Crystal record: Li2GaRhO4 (P2/m)

Li2GaRhO4 was derived from Li2InRhO4 (P2/m) by replacing In by Ga.

Method
We optimised the atoms and lattice with plane-wave r2SCAN in our DFT code, keeping the symmetry. For comparison we relaxed it with the hybrid HSE06 (our DFT code) and PBEsol (our DFT code).

Computing times, on virtual CPUs of a shared Intel Xeon server
Method | k-points | One run
r2SCAN (our DFT code) | 5×8×5 | 1.8 min on 1 CPU
PBEsol (our DFT code) | 5×8×5 | 48 s on 1 CPU
r2SCAN+D3(BJ)-ATM (our DFT code) | 5×8×5 | 84 s on 1 CPU
DD-r2SCANH (our DFT code) | 3×5×3 | 96 s on 1 CPU
HSE06 (our DFT code) | 3×5×3 | 73 s on 1 CPU
RPA@r2SCAN (VASP) | n/a | not given
One run is the wall time to compute the 8-atom cell from scratch, at fixed geometry with those k-points, plus any analysis of its bands, orbitals and charges, which differs between methods. One run of DD-r2SCANH (our DFT code) leaves out the run for its permittivity. Semilocal runs correct the energies, forces and stresses of HSE06 (our DFT code) for a coarse k-mesh, and a single run's time leaves them out. The RPA's time for a cell covers about twenty starts of its program, on the primitive cell and several k-meshes, which count as one run.

The HSE06 k-mesh is coarse, which can put its gap about 0.05 eV off.

Structure
The crystal is monoclinic (P2/m). Its primitive cell in extended XYZ format, in Å:
8
Lattice="5.0601 0 0.0035 0 2.9668 0 -1.7445 0 4.852" pbc="T T T"
Li 0 0 0
Li -0.872 1.483 2.426
O 0.042 0 3.712
O 3.274 0 1.143
O 0.953 1.483 1.2
O 2.362 1.483 3.655
Rh 1.658 0 2.428
Ga 2.53 1.483 0.002

Li has 6 O at 2.12 to 2.20 Å; Ga has 6 O at 1.98 to 2.01 Å; Rh has 6 O at 2.05 to 2.06 Å.

Stability
At 0 K, r2SCAN finds no imaginary vibration at the zone centre. The RPA's numerical error is about 5 meV per atom in a crystal with a clear gap and 15 in one without, or at times three times that, so it doesn't resolve smaller differences. In RPA@r2SCAN (VASP), at the r2SCAN geometry, this crystal's formation energy from the elements is −1.829 eV/atom.

Properties
Property | Method and value
Band gap (eV) | r2SCAN gives 1.95, HSE06 gives 3.56, PBEsol gives 1.43
Formation energy (eV/atom) | r2SCAN gives −1.813, HSE06 gives −1.745, PBEsol gives −1.675
Volume per atom (Å³) | r2SCAN gives 9.11, HSE06 gives 9.06, PBEsol gives 9.09
Mean static permittivity | r2SCAN gives 17.4, PBEsol gives 18.9
Bulk modulus (GPa) | HSE06 gives 140, PBEsol gives 131
Harmonic-mean electron mass (m_e) | r2SCAN gives 1.057, HSE06 gives 1.006, PBEsol gives 1.023

In r2SCAN the gap is direct; the valence edge is mainly Rh d and O p; the conduction edge is mainly Rh d.